Computed properties of V2MnCoAs2 (R3m)

V2MnCoAs2 was modelled from V2MnCoSb2 (R3m; itself made from TaRuSb by substitution) by replacing Sb by As.

Our DFT code relaxed the cell in PBE, with our DFT code's soft PAW datasets, plane waves to 420 eV, Gaussian smearing of 0.02 eV. A copy was also relaxed with PBE+U (VASP; U = 3.25 eV on V d, U = 4.5 eV on Mn d, U = 3.32 eV on Co d) and the machine-learned potential MACE-MPA-0.

Computing times, on virtual CPUs of a shared Intel Xeon (Granite Rapids) server
Method | k-points | One run
PBE (our DFT code) | 7×7×7 | 71 s on 1 CPU
PBE+U (VASP) | 7×7×7 | not given
MACE-MPA-0 | n/a | under 1 s on 1 CPU
One run is the wall time to compute the 6-atom cell from scratch, at fixed geometry with those k-points, plus any analysis of its bands, orbitals and charges, which differs between methods.

The properties listed below are for a state with no moment on Co or Mn. The formation energy's elemental references include antiferromagnetic fcc Mn.

The crystal is trigonal (R3m). Its primitive cell in extended XYZ format, in Å:
6
Lattice="1.9602 3.3952 0 -1.9602 3.3952 0 0 -2.2635 6.3381" pbc="T T T"
V 0 4.527 6.302
V 0 2.263 3.198
Mn 0 4.527 4.008
Co 0 2.263 0.768
As 0 0 4.72
As 0 4.527 1.602

At 0 K, PBE finds no imaginary vibration at the zone centre.

Property | Method and value
Band gap (eV) | PBE gives 0.18, PBE+U gives 0.62
Formation energy (eV/atom) | PBE gives −0.424, MACE-MPA-0 gives −0.310
Volume per atom (Å³) | PBE gives 14.06, PBE+U gives 14.15, MACE-MPA-0 gives 14.41
Bulk modulus (GPa) | PBE gives 181, MACE-MPA-0 gives 176
Harmonic-mean electron mass (m_e) | PBE+U gives 1.082
Harmonic-mean hole mass (m_e) | PBE+U gives 0.83
Shear modulus (GPa) | PBE gives 83, MACE-MPA-0 gives 50
Highest TO phonon at Γ (cm⁻¹) | PBE gives 332, MACE-MPA-0 gives 261

The PBE gap is so narrow that the bands may be crossed or inverted.